Hexagonal Zn2CrFeO5 from first principles

The starting structure is that of Zn2InGaO5 (P63/mmc), with In replaced by Cr, and Ga replaced by Fe.

VASP relaxed the atoms and the lattice in PBE+U, with PBE PAW potentials (O, Cr_pv, Fe_pv, Zn), a 520 eV cutoff, Gaussian smearing of 0.05 eV, U = 3.7 eV on Cr d, U = 5.3 eV on Fe d and 8×8×1 k-points along the computed cell's own vectors. r2SCAN was run once at that geometry, with no U, from the same starting spins. Its potential for Cr has the 3p shell in the core. The spins are collinear and spin–orbit coupling is left out, so no moment has an orbital part. An atom's moment is the part within a sphere round it, so the atoms' moments needn't add up to the cell's. In a test, such moments on V to Ni lay typically 0.2 to 0.4 μB from measured ordered moments. In a test, a search of spin orders like the one below ended with antiparallel spins for three in four known antiferromagnets, and with parallel ones for seven in eight ferromagnets.

Computing times, on virtual CPUs of a shared Intel Xeon server
Method | k-points | Work | Runs | Total CPU time
PBE+U (VASP) | 8×8×1 | 1 cell of 18 atoms, relaxed | 4 | 26 min
r2SCAN (VASP) | 8×8×1 | 1 cell of 18 atoms, fixed geometry | 1 | 44 min
A total includes any relaxation, mostly from another method's geometry, and further runs for band edges, spin states, other properties or references, whose cells and meshes can differ.

The PBE+U formation energy is against the pure elements, each relaxed by the same method but with no U on Cr or Fe. It includes the fitted corrections of Wang et al. (2021) that the Materials Project uses: −0.687 eV for each O, −1.999 eV for each Cr and −2.256 eV for each Fe. In a test on known compounds, such values lay typically 0.05 eV per atom from measured enthalpies, and over 0.18 in one case of ten. It doesn't show whether the crystal is stable against other compounds.

Property | Method and value
Net spin moment of the 18-atom cell | PBE+U gives 16.00 μB, r2SCAN gives 16.00 μB
Formation energy | PBE+U gives −1.863 eV/atom
Volume | PBE+U gives 11.61 Å³ per atom

In PBE+U the state given has parallel spins, and a gap at the computed k-points. Its spins started with sizes of 4 μB on Cr and 5 μB on Fe. The crystal was first relaxed from a start with parallel spins, and two other patterns of signs were then tried at that geometry. The first state is the one given. The nearest other had antiparallel spins that don't cancel, with a net moment of 6.00 μB for this cell, and lay within 1 meV per atom of Cr or Fe of it, above or below. So small a difference leaves the true order open. The relaxation kept the symmetry of the atoms and their starting spins. Any distortions of under 0.02 Å were then averaged out.

The crystal is hexagonal (P63/mmc). Its 18-atom cell in POSCAR format:
Zn2CrFeO5
1.0
3.2646 0 0
-1.6323 2.8272 0
0 0 22.6502
O Cr Fe Zn
10 2 2 4
Direct
0.3333 0.6667 0.5413
0 0 0.6588
0.3333 0.6667 0.75
0 0 0.8412
0.3333 0.6667 0.9587
0.6667 0.3333 0.0413
0 0 0.1588
0.6667 0.3333 0.25
0 0 0.3412
0.6667 0.3333 0.4587
0 0 0.5
0 0 0
0 0 0.75
0 0 0.25
0.3333 0.6667 0.6291
0.3333 0.6667 0.8709
0.6667 0.3333 0.1291
0.6667 0.3333 0.3709

Spin moments in μB, in the same order of atoms:
PBE+U: −0.07 0.10 0.28 0.10 −0.07 −0.07 0.10 0.28 0.10 −0.07 3.05 3.05 4.32 4.32 0.02 0.02 0.02 0.02
r2SCAN: −0.04 0.12 0.38 0.12 −0.04 −0.04 0.12 0.38 0.12 −0.04 3.00 3.00 4.13 4.13 0.02 0.02 0.02 0.02